Computed properties of MgV4Co5 (P4/mmm)

MgV4Co5 was derived from MgTi4Co5 (P4/mmm) by replacing Ti by V.

How was it computed?
The geometry is from PBEsol (VASP, 500 eV cutoff) under symmetry constraints. Values from the machine-learned potential SevenNet-0 and r2SCAN (VASP) follow a separate relaxation.

Computing times, on virtual CPUs of a shared Intel Xeon server
Method | k-points | One run
PBEsol (VASP) | 10×10×2 | not given
r2SCAN (VASP) | 10×10×2 | not given
SevenNet-0 | n/a | under 1 s on 1 CPU
PBEsol+DMFT (w2dynamics) | 12×12×2 | 14 min on 16 CPUs
One run is the wall time to compute the 10-atom cell from scratch, at fixed geometry with those k-points, plus any analysis of its bands, orbitals and charges, which differs between methods. DMFT's k-points and times are for primitive cells, which can have fewer atoms, and one run covers its bands and all the iterations of its loop.

The anisotropy is the energy with the spins across an axis, as a mean over such directions, less that with them along it. Here that axis is the crystal's main axis of symmetry. It is the spin-orbit part alone, with no dipolar or shape energy, for a perfectly ordered crystal at 0 K, from the magnetic force theorem on a finer k-mesh than the one listed (in the first method, 23×23×5). In tests on 17 metals, PBEsol gave the measured sign for 16, but came within a factor of two for only 10. The spins were started parallel, and another order may lie lower.

Where are the atoms?
Tetragonal, P4/mmm (No. 123), with a = 2.863 Å, c = 14.705 Å
Mg 1a (0, 0, 0)
V 2g (0, 0, 0.2064), 2g (0, 0, 0.4028)
Co 1d (1/2, 1/2, 1/2), 2h (1/2, 1/2, 0.1248), 2h (1/2, 1/2, 0.3080)

What does the calculation predict?
Property | PBEsol | SevenNet-0 | r2SCAN
Formation energy (eV/atom) | −0.099 | −0.106 | −0.137
Spin moment per atom (μB) | 0.64 | n/a | 0.72
Volume per atom (Å³) | 12.05 | 12.63 | 12.38
Magnetocrystalline anisotropy (positive for an easy axis), in meV/atom | −0.001 | n/a | n/a

It has no band gap in PBEsol, and the states at the Fermi level are mainly V d and Co d. LDA in the program GPAW has no result, as it relaxes the crystal to another structure. Dynamical mean-field theory (PBEsol+DMFT in w2dynamics; U = 7.3 eV and J = 0.88 eV on Co d; U = 4.9 eV and J = 0.64 eV on V d) describes the paramagnet at 600 K. Such results depend on U and J. The paramagnet is a metal whose quasiparticles are damped, so its mass enhancement is rough. It has a mass enhancement of 2.0 and unscreened d moments of up to 0.8 μB.

What is known of its stability?
At 0 K, SevenNet-0 finds it unstable, with imaginary vibration in a supercell of 40 atoms (down to 109i cm⁻¹).